Computed properties of Sn8PbSi (I-4)

This crystal was derived from Ge9Si (I-4; itself made from Ge by substitution) by replacing 88.9% of the Ge by Sn in an ordered pattern, then replacing Ge by Pb.

Method
Structure relaxed by r2SCAN in our DFT code. Relaxed separately: the hybrid HSE06 (our DFT code) and PBEsol (our DFT code).

Computing times, on virtual CPUs of a shared AMD EPYC server
Method | k-points | One run
r2SCAN (our DFT code) | 6×6×6 | 4.5 min on 1 CPU
PBEsol (our DFT code) | 6×6×6 | 92 s on 1 CPU
MS-B86bl (VASP) | 6×6×6 | not given
r2SCAN+SOC (our DFT code) | 6×6×6 | 2 min on 4 CPUs
HSE06 (our DFT code) | 6×6×6 | 87 s on 12 CPUs
One run is the wall time to compute the 10-atom cell from scratch, at fixed geometry with those k-points, plus any analysis of its bands, orbitals and charges, which differs between methods.

HSE06 tends to make a metal's bands too wide and its moments too large, so a GGA is often nearer to measurement. The density of states is a broadened average over interpolated bands, and can be 20% or more from the value at the Fermi level itself.

Structure
The crystal is tetragonal (I-4). Its primitive cell in POSCAR format:
Sn8PbSi
1.0
-5.1245 5.1245 3.2469
5.1245 -5.1245 3.2469
5.1245 5.1245 -3.2469
Si Sn Pb
1 8 1
Direct
0.5 0.5 0
0.0972 0.7025 0.8101
0.08 0.3625 0.9054
0.7129 0.9028 0.6054
0.6375 0.5428 0.7174
0.2975 0.1075 0.3946
0.8925 0.2871 0.1899
0.8254 0.92 0.2826
0.4572 0.1746 0.0946
0.25 0.75 0.5

Properties
Property | Method and value
Formation energy (eV/atom) | r2SCAN gives 0.067, HSE06 gives 0.076, PBEsol gives 0.076
Volume per atom (Å³) | r2SCAN gives 34.11, HSE06 gives 33.91, PBEsol gives 33.69
Bulk modulus (GPa) | HSE06 gives 45, PBEsol gives 43
Density of states at E_F (states/eV per atom) | r2SCAN gives 0.03, HSE06 gives 0.01, PBEsol gives 0.06
Shear modulus (GPa) | HSE06 gives 28, PBEsol gives 22
Debye temperature from elasticity (K) | HSE06 gives 224, PBEsol gives 200

It has no band gap in r2SCAN. It has none in HSE06 either.

Stability
At 0 K, r2SCAN finds no imaginary vibration at the zone centre. In r2SCAN it is unstable against its elements.